Relaxed structures: CdZnTe2

One point defect at a time was put into CdZnTe2: Cd vacancy; Te vacancy (next to 1 Cd and 3 Zn); Cu interstitial. The perfect cell has 36 atoms. Its lattice was held, and the atoms relaxed.

A neutral Cd vacancy in CdZnTe2 (P3m1), 36-atom cell, relaxed in PBEsol (VASP):
{"group": "R3m", "cell": {"a": 13.272, "c": 21.986}, "sites": [["Cd", "3a", 0, 0, 0.3907], ["Cd", "3a", 0, 0, 0.7241], ["Cd", "18c", 0.0045, 0.3268, 0.0563], ["Te", "3a", 0, 0, 0.1746], ["Te", "3a", 0, 0, 0.5187], ["Te", "3a", 0, 0, 0.8506], ["Te", "9b", 0.0958, 0.1917, 0.0108], ["Te", "9b", 0.1094, 0.5547, 0.3413], ["Te", "9b", 0.1096, 0.5548, 0.009], ["Te", "18c", 0.002, 0.3351, 0.8518], ["Zn", "9b", 0.1055, 0.2111, 0.2213], ["Zn", "9b", 0.1093, 0.5547, 0.2208], ["Zn", "9b", 0.111, 0.5555, 0.5587]]}

A neutral Te vacancy (next to 1 Cd and 3 Zn) in CdZnTe2 (P3m1), 36-atom cell, relaxed in PBEsol (VASP):
35
Lattice="0 7.6628 7.3287 -6.6362 3.8314 -7.3287 -6.6362 -3.8314 7.3287" pbc="T T T"
Zn -6.65 3.813 -7.249
Te -6.65 3.827 -4.646
Cd -8.912 2.564 -3.64
Cd -4.387 2.564 -3.64
Cd -6.65 5.906 -2.562
Te -8.886 2.621 -0.829
Te -4.413 2.621 -0.829
Zn -6.65 4.205 -0.501
Zn -8.815 0.082 -0.037
Zn -4.484 0.082 -0.037
Zn -11.117 3.742 0.168
Zn -2.183 3.742 0.168
Te -6.65 3.912 2.291
Te -8.825 0.043 2.596
Te -4.474 0.043 2.596
Te -8.916 7.639 2.619
Te -4.383 7.639 2.619
Te -11.345 3.595 2.826
Te -1.954 3.595 2.826
Cd -8.833 2.686 3.549
Cd -4.466 2.686 3.549
Cd -11.104 6.222 3.618
Cd -2.196 6.222 3.618
Cd -6.65 6.32 3.623
Cd -6.65 -1.283 3.705
Te -8.772 2.476 6.433
Te -4.527 2.476 6.433
Te -6.65 6.4 6.433
Te -6.65 -1.318 6.516
Te -11.045 6.464 6.454
Te -2.254 6.464 6.454
Zn -6.65 3.842 7.305
Zn -10.48 4.136 7.451
Zn -2.82 4.136 7.451
Te -6.65 3.821 9.941

A neutral Cu interstitial in CdZnTe2 (P3m1), 36-atom cell, relaxed in PBEsol (VASP):
{"group": "R3m", "cell": {"a": 13.272, "c": 21.986}, "sites": [["Cd", "9b", 0.105, 0.5525, 0.6191], ["Cd", "9b", 0.1086, 0.2171, 0.6192], ["Cd", "9b", 0.1108, 0.2215, 0.2849], ["Cu", "3a", 0, 0, 0.9073], ["Te", "9b", 0.1102, 0.5551, 0.7457], ["Te", "9b", 0.1105, 0.2209, 0.4119], ["Te", "9b", 0.1109, 0.2219, 0.7456], ["Te", "9b", 0.2206, 0.1103, 0.2337], ["Te", "9b", 0.2214, 0.4428, 0.5659], ["Te", "9b", 0.2217, 0.4433, 0.2346], ["Zn", "9b", 0.2212, 0.1106, 0.4477], ["Zn", "9b", 0.222, 0.444, 0.445], ["Zn", "9b", 0.2222, 0.4444, 0.78]]}
